Computed properties of Eu6Pt2Au (P-31m)

Eu6Pt2Au was built from Sr6Pt2Au (P-31m) by replacing Sr by Eu.

VASP relaxed the cell in PBEsol, with PBE PAW potentials (Eu, Pt, Au), a 500 eV cutoff, Gaussian smearing of 0.1 eV. A copy was also relaxed with the machine-learned potential PET-OMat-S and r2SCAN (VASP).

Computing times, on virtual CPUs of a shared Intel Xeon server
Method | k-points | One run
PBEsol (VASP) | 5×5×5 | 7 min on 16 CPUs
r2SCAN (VASP) | 5×5×5 | 14 min on 16 CPUs
PET-OMat-S | n/a | under 1 s on 1 CPU
One run is the wall time to compute the 9-atom cell from scratch, at fixed geometry with those k-points, plus any analysis of its bands, orbitals and charges, which differs between methods.

PBEsol: Without U the 4f levels lie too near the Fermi level. r2SCAN: Without U the 4f levels lie too near the Fermi level. The density of states is a broadened average over interpolated bands, and can be 20% or more from the value at the Fermi level itself. The spins were started parallel, and another order may lie lower.

The crystal is trigonal (P-31m). Its primitive cell in fractional coordinates:
a, b, c = 7.152, 7.152, 6.712 Å; α, β, γ = 90°, 90°, 120°
Eu 0.3408 0 0.2417
Eu 0.6592 0 0.7583
Eu 0 0.3408 0.2417
Eu 0 0.6592 0.7583
Eu 0.6592 0.6592 0.2417
Eu 0.3408 0.3408 0.7583
Pt 0.3333 0.6667 0
Pt 0.6667 0.3333 0
Au 0 0 0.5

Property | Method and value
Formation energy (eV/atom) | PBEsol gives −0.623, PET-OMat-S gives −0.680, r2SCAN gives −0.731
Spin moment per atom (μB) | PBEsol gives 4.66, r2SCAN gives 4.74
Volume per atom (Å³) | PBEsol gives 33.04, PET-OMat-S gives 35.74, r2SCAN gives 34.99
Bulk modulus (GPa) | PET-OMat-S gives 30
Density of states at E_F (states/eV per atom) | PBEsol gives 4.48, r2SCAN gives 2.40

It has no band gap in PBEsol, and the states at the Fermi level are mainly Eu f.

At 0 K, PET-OMat-S finds no imaginary vibration in a supercell of 72 atoms.